Relaxed structures: Cu2InGaSe2S2

In Cu2InGaSe2S2, every S atom was replaced by O or Te. Each began in the structure of Cu2InGaSe2S2, and the atoms and the lattice relaxed within its symmetry.

Cu2InGaSe2S2 (Fmm2), relaxed in r2SCAN+rVV10 (our DFT code):
{"group": "Fmm2", "cell": {"a": 7.788, "b": 7.878, "c": 11.027}, "sites": [["Cu", "8b", 0.25, 0.25, 0.2387], ["Ga", "4a", 0, 0, 0.5077], ["In", "4a", 0, 0, 0.0065], ["S", "8d", 0.2348, 0, 0.6359], ["Se", "8c", 0, 0.2353, 0.3683]]}

Cu2InGaSe2S2 (Fmm2), relaxed in LDA (SIESTA):
{"group": "Fmm2", "cell": {"a": 7.764, "b": 7.855, "c": 10.939}, "sites": [["Cu", "8b", 0.25, 0.25, 0.237], ["Ga", "4a", 0, 0, 0.5084], ["In", "4a", 0, 0, 0.0073], ["S", "8d", 0.2354, 0, 0.6381], ["Se", "8c", 0, 0.2359, 0.367]]}

Cu2InGaSe2O2 (Fmm2), unstable to distortion according to a learned potential, relaxed in PBEsol (our DFT code):
{"group": "Fmm2", "cell": {"a": 7.268, "b": 7.553, "c": 9.872}, "sites": [["Cu", "8b", 0.25, 0.25, 0.2173], ["Ga", "4a", 0, 0, 0.5277], ["In", "4a", 0, 0, 0.0443], ["O", "8d", 0.2215, 0, 0.6274], ["Se", "8c", 0, 0.2415, 0.3692]]}

Cu2InGaSe2O2 (Fmm2), unstable to distortion according to a learned potential, relaxed in HSE06 (our DFT code):
{"group": "Fmm2", "cell": {"a": 7.147, "b": 7.717, "c": 10.136}, "sites": [["Cu", "8b", 0.25, 0.25, 0.2188], ["Ga", "4a", 0, 0, 0.5318], ["In", "4a", 0, 0, 0.0299], ["O", "8d", 0.2295, 0, 0.6228], ["Se", "8c", 0, 0.2358, 0.3775]]}

Cu2InGaTe2Se2 (Fmm2), relaxed in PBEsol (our DFT code):
{"group": "Fmm2", "cell": {"a": 8.309, "b": 8.38, "c": 11.658}, "sites": [["Cu", "8b", 0.25, 0.25, 0.2395], ["Ga", "4a", 0, 0, 0.5094], ["In", "4a", 0, 0, 0.009], ["Se", "8d", 0.2364, 0, 0.6381], ["Te", "8c", 0, 0.2374, 0.3632]]}

Cu2InGaTe2Se2 (Fmm2), relaxed in r2SCAN+rVV10 (our DFT code):
{"group": "Fmm2", "cell": {"a": 8.3, "b": 8.407, "c": 11.694}, "sites": [["Cu", "8b", 0.25, 0.25, 0.2393], ["Ga", "4a", 0, 0, 0.5092], ["In", "4a", 0, 0, 0.009], ["Se", "8d", 0.236, 0, 0.6366], ["Te", "8c", 0, 0.2373, 0.365]]}

Cu2InGaTe2Se2 (Fmm2), relaxed in HSE06 (our DFT code):
{"group": "Fmm2", "cell": {"a": 8.322, "b": 8.486, "c": 11.862}, "sites": [["Cu", "8b", 0.25, 0.25, 0.2393], ["Ga", "4a", 0, 0, 0.5092], ["In", "4a", 0, 0, 0.0078], ["Se", "8d", 0.2368, 0, 0.6342], ["Te", "8c", 0, 0.2373, 0.368]]}

Cu2InGaTe2Se2 (Fmm2), relaxed in LDA (SIESTA):
{"group": "Fmm2", "cell": {"a": 8.312, "b": 8.396, "c": 11.582}, "sites": [["Cu", "8b", 0.25, 0.25, 0.2395], ["Ga", "4a", 0, 0, 0.5091], ["In", "4a", 0, 0, 0.0089], ["Se", "8d", 0.2366, 0, 0.6378], ["Te", "8c", 0, 0.2377, 0.3638]]}
